Computed properties of CaTaO3 (R3c)

CaTaO3 was modelled from CaNbO3 (R3c) by replacing Nb by Ta.

Structure relaxed by r2SCAN in our DFT code. Relaxed separately: PBEsol (our DFT code) and the machine-learned potential MACE-MPA-0.

Computing times, on virtual CPUs of a shared AMD EPYC server
Method | k-points | One run
r2SCAN (our DFT code) | 8×8×8 | 62 s on 1 CPU
r2SCAN (VASP) | 8×8×8 | not given
PBEsol (our DFT code) | 8×8×8 | 34 s on 1 CPU
r2SCAN (our DFT code, second run) | 8×8×8 | 37 s on 1 CPU
MS-PBEl (VASP) | 8×8×8 | not given
HSE06 (our DFT code) | 8×8×8 | 58 s on 8 CPUs
HSE12 (our DFT code) | 4×4×4 | 73 s on 1 CPU
MACE-MPA-0 | n/a | under 1 s on 1 CPU
One run is the wall time to compute the 10-atom cell from scratch, at fixed geometry with those k-points, plus any analysis of its bands, orbitals and charges, which differs between methods.

The density of states is a broadened average over interpolated bands, and can be 20% or more from the value at the Fermi level itself.

The crystal is trigonal (R3c). Its primitive cell in extended XYZ format, in Å:
10
Lattice="2.8078 1.6211 4.5199 -2.8078 1.6211 4.5199 0 -3.2422 4.5199" pbc="T T T"
O -1.202 -1.184 4.782
O -0.425 1.633 4.782
O 1.626 -0.449 4.782
O -2.383 0.012 7.042
O 1.181 -2.07 7.042
O 1.202 2.058 7.042
Ca 0 0 0.397
Ca 0 0 7.177
Ta 0 0 10.454
Ta 0 0 3.674

At 0 K, PBEsol finds no imaginary vibration at the zone centre. r2SCAN in the program VASP relaxes the crystal into a higher symmetry, or very nearly so.

Property | r2SCAN | PBEsol | MACE-MPA-0
Formation energy (eV/atom) | −3.062 | −2.901 | n/a
Volume per atom (Å³) | 12.34 | 12.29 | 12.67
Bulk modulus (GPa) | n/a | 165 | 174
Density of states at E_F (states/eV per atom) | 0.30 | 0.31 | n/a
Shear modulus (GPa) | n/a | 55 | 53
Debye temperature from elasticity (K) | n/a | 398 | 396
Highest phonon at Γ (cm⁻¹) | n/a | 742 | 645

It has no band gap in r2SCAN, and the states at the Fermi level are mainly Ta d. It has none in HSE06 either.